Relaxed structures: AcN

In AcN, every Ac atom was replaced by Al, Y, In or La. Each began in the structure of AcN, and the atoms and the lattice relaxed within its symmetry.

AcN (P63mc), relaxed in r2SCAN+SOC:
{"group": "P6_3mc", "cell": {"a": 4.265, "c": 6.307}, "sites": [["Ac", "2b", "1/3", "2/3", 0.9855], ["N", "2b", "1/3", "2/3", 0.3895]]}

YN (P63/mmc), relaxed in r2SCAN+SOC:
{"group": "P6_3/mmc", "cell": {"a": 4.018, "c": 4.905}, "sites": [["N", "2c", "1/3", "2/3", 0.25], ["Y", "2d", "1/3", "2/3", 0.75]]}

LaN (P63mc), relaxed in r2SCAN+SOC:
{"group": "P6_3mc", "cell": {"a": 4.154, "c": 5.864}, "sites": [["La", "2b", "1/3", "2/3", 0.9775], ["N", "2b", "1/3", "2/3", 0.3975]]}

LaN (P63mc), held on the lattice of AcN, relaxed in r2SCAN+SOC:
{"group": "P6_3mc", "cell": {"a": 4.265, "c": 6.307}, "sites": [["La", "2b", "1/3", "2/3", 0.9883], ["N", "2b", "1/3", "2/3", 0.3867]]}
